Crystal record: Cd2Hg6S7Se (Cm)

This crystal was built from Cd2Zn6S7Se (Cm; itself made from ZnS by substitution) by replacing Zn by Hg.

How was it computed?
The geometry is from PBEsol (VASP, 450 eV cutoff) under symmetry constraints. Single-point runs followed with LAK (VASP). Values from the machine-learned potential PET-OMAD-S follow a separate relaxation.

Computing times, on virtual CPUs of a shared server
Method | k-points | One run
PBEsol (VASP) | 6×6×6 | 3.6 min on 8 CPUs
LAK (VASP) | 6×6×6 | 14 min on 16 CPUs
PET-OMAD-S | n/a | under 1 s on 1 CPU
One run is the wall time to compute the 16-atom cell from scratch, at fixed geometry with those k-points, plus any analysis of its bands, orbitals and charges, which differs between methods.

Spin-orbit coupling is left out of the properties listed below, though the crystal holds Hg. The formation energy's elemental references include the S8 molecule.

What does the calculation predict?
Method | Band gap (eV) | Formation energy (eV/atom) | Volume per atom (Å³) | Bulk modulus (GPa)
PBEsol | 0.00 | −0.283 | 25.78 | n/a
PET-OMAD-S | n/a | −0.298 | 25.58 | 57
LAK | 0.32 | n/a | n/a | n/a

It has no band gap in PBEsol.

What is known of its stability?
At 0 K, PET-OMAD-S finds no imaginary vibration in a supercell of 32 atoms.

Where are the atoms?
The crystal is monoclinic (Cm). Its primitive cell in extended XYZ format, in Å:
16
Lattice="0 0 4.1811 0.0009 -7.2392 0 13.6253 3.6186 -2.0906" pbc="T T T"
S 2.63 -1.198 2.091
S 5.931 -2.405 0
S 2.62 -4.841 0
S 5.97 1.199 2.091
S 9.319 2.436 0
S 9.348 -1.23 2.091
S 12.787 -2.404 0
Hg 0.084 -1.146 2.091
Hg 0.066 -4.88 0
Hg 6.761 -4.808 0
Hg 10.089 1.205 2.091
Hg 6.79 -1.224 2.091
Hg 10.228 -2.413 0
Se 12.751 1.199 2.091
Cd 3.386 -2.42 0
Cd 3.435 -6.032 2.091

Cd has 4 S at 2.54 to 2.55 Å.